Crystal record: Zr3TiSe4 (Fdd2)

This crystal was derived from TiSe (Pnma) by replacing 75% of the Ti by Zr in an ordered pattern.

The geometry is from r2SCAN (VASP, 450 eV cutoff) under symmetry constraints. Values from PBEsol (Quantum ESPRESSO) and the machine-learned potential PET-MAD-S 1.6 follow a separate relaxation.

Computing times, on virtual CPUs of a shared Intel Xeon server
Method | k-points | One run
r2SCAN (VASP) | 5×5×5 | not given
PBEsol (Quantum ESPRESSO) | 5×5×5 | 5 min on 16 CPUs
PET-MAD-S 1.6 | n/a | under 1 s on 1 CPU
One run is the wall time to compute the 16-atom cell from scratch, at fixed geometry with those k-points, plus any analysis of its bands, orbitals and charges, which differs between methods.

The density of states is a broadened average over interpolated bands, and can be 20% or more from the value at the Fermi level itself.

Method | Formation energy (eV/atom) | Volume per atom (Å³) | Density of states within 0.4 eV of E_F (states/eV per atom)
r2SCAN | −1.376 | 19.39 | 0.47
PBEsol | −1.341 | 18.65 | 0.45
PET-MAD-S 1.6 | −1.382 | 19.53 | n/a

It has no band gap in r2SCAN, and the states at the Fermi level are mainly Zr d and Ti d. The tight-binding model GFN1-xTB has no result, as it failed a test of convergence.

At 0 K, PET-MAD-S 1.6 finds it unstable, with imaginary vibration at the zone centre (down to 48i cm⁻¹). Its r2SCAN energy of mixing from TiSe and ZrSe in the Pnma structure is +32 meV/atom.

The crystal is orthorhombic (Fdd2). Its primitive cell in POSCAR format:
Zr3TiSe4
1.0
0 7.0196 -0.0001
0 -3.5099 -6.0758
-7.2728 3.5098 -0.0001
Ti Zr Se
2 6 8
Direct
0.0093 0.75 0
0.7593 0.25 0.5
0.4916 0.75 0
0.4965 0.245 0.0016
0.0031 0.255 0.9984
0.2416 0.25 0.5
0.2481 0.745 0.4984
0.7514 0.755 0.5016
0.9539 0.4198 0.7524
0.4644 0.413 0.7434
0.5513 0.587 0.2434
0.0341 0.5802 0.2524
0.4564 0.9198 0.7476
0.9578 0.913 0.7566
0.0365 0.0802 0.2476
0.5448 0.087 0.2566